Relaxed structures: MnRuNiGa

Films of MnRuNiGa with (110) faces were cut to different thicknesses. Each has the bulk's composition, and bare surfaces. The in-plane lattice was held at the bulk's, and all atoms relaxed.

The (110) surface of MnRuNiGa (F-43m), 4.1 Å film, spin-polarized, relaxed in r2SCAN:
8
Lattice="5.8886 0 0 0 4.1639 0 0 0 15.0661" pbc="T T F"
Mn 2.963 2.082 6.346
Ga 5.857 2.082 6.388
Ru 1.396 0 6.634
Ni 4.506 0 6.686
Ni 1.562 2.082 8.38
Ru 4.34 2.082 8.433
Mn 0.019 0 8.72
Ga 2.913 0 8.678

The (110) surface of MnRuNiGa (F-43m), 4.1 Å film, spin-polarized, relaxed in PBEsol:
8
Lattice="5.8439 0 0 0 4.1322 0 0 0 15.0661" pbc="T T F"
Ga 5.823 2.066 6.307
Mn 2.921 2.066 6.504
Ru 1.482 0 6.649
Ni 4.384 0 6.653
Ni 1.462 2.066 8.413
Ru 4.404 2.066 8.417
Mn 5.842 0 8.562
Ga 2.901 0 8.759

The (110) surface of MnRuNiGa (F-43m), 6.2 Å film, spin-polarized, relaxed in r2SCAN:
12
Lattice="5.8886 0 0 0 4.1639 0 0 0 17.1322" pbc="T T F"
Mn 2.95 2.082 6.44
Ga 5.855 2.082 6.4
Ru 1.398 0 6.556
Ni 4.487 0 6.651
Mn 0.057 0 8.566
Ga 2.923 0 8.566
Ni 1.479 2.082 8.566
Ru 4.437 2.082 8.566
Ni 4.487 0 10.481
Ru 1.398 0 10.577
Mn 2.95 2.082 10.692
Ga 5.855 2.082 10.733

The (110) surface of MnRuNiGa (F-43m), 6.2 Å film, spin-polarized, relaxed in PBEsol:
12
Lattice="5.8439 0 0 0 4.1322 0 0 0 17.1322" pbc="T T F"
Ga 5.802 2.066 6.353
Mn 2.906 2.066 6.508
Ru 1.417 0 6.596
Ni 4.436 0 6.688
Mn 0.081 0 8.566
Ga 2.912 0 8.566
Ni 1.444 2.066 8.566
Ru 4.425 2.066 8.566
Ni 4.436 0 10.445
Ru 1.417 0 10.536
Mn 2.906 2.066 10.624
Ga 5.802 2.066 10.779

The (110) surface of MnRuNiGa (F-43m), 8.3 Å film, spin-polarized, relaxed in r2SCAN:
16
Lattice="5.8886 0 0 0 4.1639 0 0 0 19.1983" pbc="T T F"
Mn 2.934 2.082 6.418
Ga 5.862 2.082 6.371
Ru 1.404 0 6.566
Ni 4.49 0 6.639
Ru 4.423 2.082 8.52
Mn 0.034 0 8.591
Ga 2.932 0 8.574
Ni 1.475 2.082 8.556
Ni 4.419 0 10.642
Mn 2.978 2.082 10.607
Ga 5.876 2.082 10.624
Ru 1.478 0 10.678
Ni 1.546 2.082 12.559
Ru 4.349 2.082 12.632
Ga 2.917 0 12.827
Mn 5.879 0 12.781

The (110) surface of MnRuNiGa (F-43m), 8.3 Å film, spin-polarized, relaxed in PBEsol:
16
Lattice="5.8439 0 0 0 4.1322 0 0 0 19.1983" pbc="T T F"
Ga 5.803 2.066 6.318
Mn 2.878 2.066 6.467
Ru 1.423 0 6.627
Ni 4.433 0 6.697
Ru 4.394 2.066 8.518
Mn 0.06 0 8.588
Ga 2.917 0 8.614
Ni 1.468 2.066 8.575
Ni 4.39 0 10.623
Mn 2.982 2.066 10.61
Ga 5.839 2.066 10.584
Ru 1.472 0 10.681
Ni 1.511 2.066 12.501
Ru 4.345 2.066 12.571
Mn 5.8 0 12.731
Ga 2.881 0 12.881
